Relaxed structures: GdNiSb

In GdNiSb, one Ni atom in 8 was replaced by Co or Cu. All runs used one cell of 24 atoms, in which the atoms and the lattice relaxed.

GdNiSb (F-43m), spin-polarized, relaxed in PBEsol (VASP):
{"group": "F-43m", "cell": {"a": 6.31}, "sites": [["Gd", "4a", 0, 0, 0], ["Ni", "4d", 0.25, 0.25, 0.75], ["Sb", "4b", 0, 0, 0.5]]}

Co substituting for Ni in GdNiSb (F-43m), 1 in 8, spin-polarized, relaxed in PBEsol (VASP):
{"group": "F-43m", "cell": {"a": 12.619}, "sites": [["Co", "4d", 0.25, 0.25, 0.75], ["Gd", "16e", 0.1248, 0.1248, 0.1248], ["Gd", "16e", 0.1252, 0.1252, 0.6252], ["Ni", "4c", 0.25, 0.25, 0.25], ["Ni", "24f", 0, 0, 0.2493], ["Sb", "16e", 0.1252, 0.1252, 0.3748], ["Sb", "16e", 0.126, 0.126, 0.874]]}

Cu substituting for Ni in GdNiSb (F-43m), 1 in 8, spin-polarized, relaxed in PBEsol (VASP):
{"group": "F-43m", "cell": {"a": 12.642}, "sites": [["Cu", "4d", 0.25, 0.25, 0.75], ["Gd", "16e", 0.1233, 0.1233, 0.6233], ["Gd", "16e", 0.1255, 0.1255, 0.1255], ["Ni", "4c", 0.25, 0.25, 0.25], ["Ni", "24f", 0, 0, 0.2506], ["Sb", "16e", 0.1235, 0.1235, 0.8765], ["Sb", "16e", 0.1253, 0.1253, 0.3747]]}
